Relaxed structures: Mg2Cd2ZnTe5

In Mg2Cd2ZnTe5, one Te atom in 15 (site 1 of 5) was replaced by As, Se or Sb. All runs used one cell of 30 atoms, in which the atoms and the lattice relaxed.

Mg2Cd2ZnTe5 (Cm), relaxed in r2SCAN:
{"group": "Cm", "cell": {"a": 7.876, "b": 4.547, "c": 18.78, "beta": 98.05}, "sites": [["Cd", "2a", 0.3016, 0.5, 0.4046], ["Cd", "2a", 0.4989, 0.5, 0.9966], ["Mg", "2a", 0.0982, 0.5, 0.7943], ["Mg", "2a", 0.4006, 0, 0.2023], ["Te", "2a", 0.0477, 0.5, 0.6434], ["Te", "2a", 0.1531, 0, 0.459], ["Te", "2a", 0.2506, 0.5, 0.2522], ["Te", "2a", 0.3507, 0, 0.0519], ["Te", "2a", 0.4482, 0.5, 0.8443], ["Zn", "2a", 0.2003, 0, 0.6013]]}

Mg2Cd2ZnTe5 (Cm), relaxed in PBEsol:
{"group": "Cm", "cell": {"a": 7.816, "b": 4.513, "c": 18.64, "beta": 98.05}, "sites": [["Cd", "2a", 0.3019, 0.5, 0.4051], ["Cd", "2a", 0.4989, 0.5, 0.9967], ["Mg", "2a", 0.0981, 0.5, 0.794], ["Mg", "2a", 0.4006, 0, 0.2023], ["Te", "2a", 0.0473, 0.5, 0.6425], ["Te", "2a", 0.1532, 0, 0.4588], ["Te", "2a", 0.2509, 0.5, 0.2532], ["Te", "2a", 0.3505, 0, 0.0513], ["Te", "2a", 0.4485, 0.5, 0.845], ["Zn", "2a", 0.2002, 0, 0.6012]]}

Mg2Cd2ZnTe5 (Cm), relaxed in r2SCAN+D3(BJ)-ATM:
{"group": "Cm", "cell": {"a": 7.837, "b": 4.525, "c": 18.692, "beta": 98.04}, "sites": [["Cd", "2a", 0.0011, 0, 0.0036], ["Cd", "2a", 0.1984, 0, 0.5954], ["Mg", "2a", 0.0994, 0.5, 0.7977], ["Mg", "2a", 0.4018, 0, 0.2057], ["Te", "2a", 0.0518, 0, 0.1558], ["Te", "2a", 0.1492, 0.5, 0.948], ["Te", "2a", 0.2495, 0, 0.7478], ["Te", "2a", 0.3468, 0.5, 0.5409], ["Te", "2a", 0.4524, 0, 0.3566], ["Zn", "2a", 0.2996, 0.5, 0.3984]]}

As substituting for Te (site 1 of 5) in Mg2Cd2ZnTe5 (Cm), 1 in 15, relaxed in r2SCAN:
30
Lattice="-6.7784 -3.9135 -0.0481 6.7813 -3.9186 0.024 2.3577 1.3612 18.5098" pbc="T T T"
Te -0.034 -5.185 0.909
Te -2.246 -1.354 0.909
Te 2.325 -1.269 0.917
Mg 0.038 -5.191 3.694
Mg -2.215 -1.288 3.694
Mg 2.32 -1.272 3.708
Te 2.295 -6.502 4.654
Te 0.05 -2.582 4.651
Te 4.56 -2.597 4.678
Cd 2.304 -6.502 7.481
Cd 0.045 -2.585 7.48
Cd 4.564 -2.589 7.505
Te -2.225 -3.896 8.495
Te 2.297 -3.895 8.517
Te 0.037 0.02 8.517
Zn -2.206 -3.885 11.161
Zn 2.298 -3.887 11.178
Zn 0.044 0.017 11.178
Te 0.042 -5.202 11.927
Te 4.559 -5.198 11.951
Te 2.297 -1.285 11.965
Mg 0.079 -5.027 14.771
Mg -2.053 -1.335 14.771
Mg 2.188 -1.348 14.824
As 0.046 -2.585 15.515
Te -4.451 -2.574 15.568
Te 4.585 -2.571 15.616
Cd 0.138 -2.532 18.077
Cd 2.378 -6.457 18.398
Cd 4.64 -2.548 18.422

As substituting for Te (site 1 of 5) in Mg2Cd2ZnTe5 (Cm), 1 in 15, relaxed in PBEsol:
30
Lattice="-6.7295 -3.8853 -0.0498 6.7331 -3.8916 0.0249 2.3451 1.3539 18.3546" pbc="T T T"
Te -0.041 -5.151 0.885
Te -2.236 -1.35 0.885
Te 2.305 -1.262 0.897
Mg 0.037 -5.156 3.66
Mg -2.201 -1.279 3.66
Mg 2.3 -1.265 3.677
Te 2.277 -6.458 4.63
Te 0.047 -2.566 4.627
Te 4.525 -2.58 4.655
Cd 2.293 -6.454 7.427
Cd 0.049 -2.565 7.426
Cd 4.535 -2.568 7.452
Te -2.205 -3.866 8.42
Te 2.284 -3.866 8.443
Te 0.04 0.022 8.443
Zn -2.184 -3.854 11.064
Zn 2.29 -3.855 11.082
Zn 0.052 0.021 11.082
Te 0.049 -5.163 11.812
Te 4.532 -5.157 11.837
Te 2.289 -1.271 11.851
Mg 0.088 -4.991 14.642
Mg -2.033 -1.318 14.642
Mg 2.181 -1.334 14.695
Te -4.411 -2.552 15.442
As 0.052 -2.563 15.389
Te 4.56 -2.548 15.492
Cd 0.133 -2.516 17.934
Cd 2.361 -6.413 18.248
Cd 4.606 -2.53 18.273

As substituting for Te (site 1 of 5) in Mg2Cd2ZnTe5 (Cm), 1 in 15, relaxed in r2SCAN+D3(BJ)-ATM:
30
Lattice="-6.7443 -3.8938 -0.0514 6.7472 -3.8989 0.0257 2.3531 1.3586 18.4206" pbc="T T T"
Te -0.037 -5.157 0.905
Te -2.235 -1.35 0.905
Te 2.316 -1.261 0.914
Mg 0.039 -5.164 3.675
Mg -2.203 -1.281 3.675
Mg 2.309 -1.265 3.691
Te 2.284 -6.469 4.63
Te 0.051 -2.569 4.626
Te 4.537 -2.583 4.656
Cd 2.297 -6.467 7.443
Cd 0.049 -2.57 7.442
Cd 4.545 -2.573 7.469
Te -2.21 -3.874 8.455
Te 2.289 -3.873 8.479
Te 0.04 0.022 8.479
Zn -2.191 -3.863 11.11
Zn 2.292 -3.864 11.128
Zn 0.049 0.019 11.128
Te 0.047 -5.174 11.867
Te 4.539 -5.169 11.893
Te 2.291 -1.276 11.909
Mg 0.085 -5 14.697
Mg -2.037 -1.324 14.697
Mg 2.185 -1.337 14.753
As 0.051 -2.569 15.431
Te -4.422 -2.558 15.486
Te 4.568 -2.554 15.537
Cd 0.144 -2.515 17.983
Cd 2.374 -6.42 18.307
Cd 4.625 -2.531 18.332

Se substituting for Te (site 1 of 5) in Mg2Cd2ZnTe5 (Cm), 1 in 15, relaxed in r2SCAN:
30
Lattice="-6.786 -3.9179 -0.0007 6.7862 -3.9182 0.0003 2.2634 1.3068 18.4969" pbc="T T T"
Te -0.022 -5.211 0.913
Te -2.262 -1.332 0.913
Te 2.283 -1.294 0.913
Mg -0.009 -5.214 3.71
Mg -2.258 -1.319 3.71
Mg 2.271 -1.301 3.711
Te 2.256 -6.525 4.649
Te 4.526 -2.62 4.649
Te 0.009 -2.607 4.663
Cd 2.26 -6.529 7.481
Cd 0.001 -2.611 7.5
Cd 4.524 -2.614 7.481
Te -2.267 -3.921 8.51
Te 2.267 -3.921 8.515
Te 6.786 -3.913 8.516
Zn -2.259 -3.917 11.159
Zn 2.263 -3.917 11.163
Zn 0.002 0 11.163
Te 0.001 -5.211 11.953
Te -2.25 -1.312 11.953
Te 2.254 -1.311 11.954
Mg 0 -5.078 14.761
Mg -2.135 -1.379 14.761
Mg 2.137 -1.378 14.762
Te -4.524 -2.611 15.584
Se 0.001 -2.612 15.597
Te 4.525 -2.612 15.585
Cd 0.001 -2.612 18.29
Cd -4.523 -2.611 18.401
Cd 4.526 -2.612 18.402

Se substituting for Te (site 1 of 5) in Mg2Cd2ZnTe5 (Cm), 1 in 15, relaxed in PBEsol:
30
Lattice="-6.7373 -3.8898 -0.0009 6.7377 -3.8904 0.0005 2.2476 1.2977 18.3513" pbc="T T T"
Te -0.021 -5.175 0.893
Te -2.246 -1.321 0.893
Te 2.265 -1.286 0.894
Mg -0.009 -5.176 3.68
Mg -2.241 -1.31 3.68
Mg 2.255 -1.291 3.681
Te 2.239 -6.478 4.629
Te 0.01 -2.588 4.645
Te 4.493 -2.602 4.629
Cd 2.244 -6.483 7.43
Cd 4.491 -2.596 7.43
Cd 0.001 -2.593 7.452
Te -2.252 -3.894 8.441
Te 2.251 -3.894 8.446
Te 6.737 -3.884 8.446
Zn -2.243 -3.888 11.069
Zn 2.248 -3.888 11.074
Zn 0.003 0.001 11.074
Te 0.002 -5.174 11.844
Te -2.234 -1.301 11.844
Te 2.24 -1.3 11.845
Mg 0.001 -5.041 14.641
Mg -2.119 -1.369 14.641
Mg 2.121 -1.369 14.642
Te -4.491 -2.593 15.464
Se 0.001 -2.593 15.491
Te 4.492 -2.594 15.465
Cd 0.001 -2.593 18.153
Cd -4.49 -2.592 18.254
Cd 4.494 -2.593 18.255

Se substituting for Te (site 1 of 5) in Mg2Cd2ZnTe5 (Cm), 1 in 15, relaxed in r2SCAN+D3(BJ)-ATM:
30
Lattice="-6.7526 -3.8986 -0.0007 6.7528 -3.8989 0.0003 2.2523 1.3004 18.4088" pbc="T T T"
Te -0.023 -5.185 0.91
Te -2.251 -1.327 0.91
Te 2.273 -1.287 0.91
Mg -0.009 -5.188 3.692
Mg -2.246 -1.313 3.692
Mg 2.26 -1.294 3.693
Te 2.244 -6.492 4.626
Te 0.01 -2.594 4.641
Te 4.503 -2.608 4.626
Cd 2.249 -6.497 7.443
Cd 4.502 -2.601 7.443
Cd 0.001 -2.598 7.464
Te -2.257 -3.902 8.472
Te 2.256 -3.902 8.478
Te 6.752 -3.893 8.478
Zn -2.249 -3.898 11.11
Zn 2.253 -3.898 11.114
Zn 0.002 0.001 11.114
Te 0.001 -5.185 11.897
Te -2.239 -1.305 11.897
Te 2.243 -1.304 11.897
Mg 0 -5.053 14.69
Mg -2.125 -1.372 14.69
Mg 2.126 -1.372 14.691
Te -4.502 -2.599 15.506
Se 0 -2.599 15.52
Te 4.502 -2.599 15.507
Cd 0.001 -2.599 18.198
Cd -4.501 -2.598 18.311
Cd 4.503 -2.599 18.312

Sb substituting for Te (site 1 of 5) in Mg2Cd2ZnTe5 (Cm), 1 in 15, spin-polarized, relaxed in r2SCAN:
30
Lattice="-6.7984 -3.9251 -0.0055 6.8018 -3.9309 0.0028 2.2773 1.3148 18.7073" pbc="T T T"
Te -0.011 -5.227 0.998
Te -2.263 -1.325 0.998
Te 2.287 -1.299 1
Mg 0.011 -5.236 3.789
Mg 4.541 -5.232 3.792
Mg 2.277 -1.305 3.791
Te -4.525 -2.613 4.733
Te 0.007 -2.615 4.727
Te 4.541 -2.616 4.739
Cd -4.529 -2.615 7.563
Cd 0.004 -2.617 7.554
Cd 4.538 -2.619 7.569
Te -2.262 -3.925 8.586
Te 2.267 -3.926 8.587
Te 0.001 -0.003 8.587
Zn -2.256 -3.922 11.236
Zn 2.263 -3.925 11.235
Zn 0.001 -0.006 11.235
Te 0.004 -5.247 12.017
Te 4.528 -5.232 12.02
Te 2.276 -1.305 12.021
Mg 0.019 -5.231 14.833
Mg 4.549 -5.228 14.836
Mg 2.273 -1.307 14.836
Te -4.52 -2.616 15.828
Sb 0 -2.619 15.789
Te 4.541 -2.61 15.833
Cd 0.019 -2.608 18.519
Cd -4.517 -2.608 18.668
Cd 4.55 -2.611 18.673

Sb substituting for Te (site 1 of 5) in Mg2Cd2ZnTe5 (Cm), 1 in 15, spin-polarized, relaxed in PBEsol:
30
Lattice="-6.7471 -3.8954 -0.0081 6.7497 -3.8999 0.004 2.2656 1.308 18.557" pbc="T T T"
Te -0.014 -5.185 0.975
Te -2.247 -1.318 0.975
Te 2.273 -1.287 0.976
Mg 0.014 -5.195 3.756
Mg 4.508 -5.189 3.76
Mg 2.262 -1.293 3.758
Te -4.488 -2.593 4.71
Te 0.009 -2.594 4.704
Te 4.508 -2.593 4.718
Cd -4.493 -2.594 7.51
Cd 0.005 -2.596 7.501
Cd 4.505 -2.597 7.518
Te -2.243 -3.894 8.513
Te 2.251 -3.894 8.515
Te 0.004 -0.002 8.515
Zn -2.235 -3.889 11.145
Zn 2.249 -3.891 11.145
Zn 0.005 -0.005 11.145
Te 0.007 -5.205 11.903
Te 4.496 -5.189 11.907
Te 2.262 -1.293 11.909
Mg 0.021 -5.189 14.71
Mg 4.517 -5.185 14.714
Mg 2.258 -1.295 14.717
Te -4.482 -2.593 15.713
Sb 0.004 -2.597 15.658
Te 4.511 -2.588 15.721
Cd 0.025 -2.584 18.368
Cd -4.478 -2.585 18.519
Cd 4.52 -2.588 18.527

Sb substituting for Te (site 1 of 5) in Mg2Cd2ZnTe5 (Cm), 1 in 15, spin-polarized, relaxed in r2SCAN+D3(BJ)-ATM:
30
Lattice="-6.7632 -3.9047 -0.0056 6.7666 -3.9106 0.0028 2.2658 1.3081 18.6191" pbc="T T T"
Te -0.013 -5.199 0.994
Te -2.252 -1.32 0.994
Te 2.277 -1.291 0.996
Mg 0.011 -5.209 3.771
Mg 4.517 -5.206 3.773
Mg 2.265 -1.298 3.773
Te -4.502 -2.6 4.711
Te 0.007 -2.602 4.704
Te 4.517 -2.603 4.717
Cd -4.506 -2.601 7.527
Cd 0.004 -2.604 7.517
Cd 4.515 -2.606 7.533
Te -2.25 -3.905 8.549
Te 2.255 -3.906 8.55
Te 0.001 -0.003 8.55
Zn -2.243 -3.901 11.189
Zn 2.251 -3.904 11.188
Zn 0.002 -0.007 11.188
Te 0.005 -5.221 11.961
Te 4.505 -5.205 11.964
Te 2.265 -1.298 11.965
Mg 0.02 -5.206 14.763
Mg 4.525 -5.199 14.766
Mg 2.262 -1.3 14.765
Sb 0 -2.606 15.706
Te -4.495 -2.603 15.751
Te 4.518 -2.595 15.757
Cd 0.019 -2.595 18.424
Cd -4.493 -2.595 18.577
Cd 4.526 -2.598 18.582
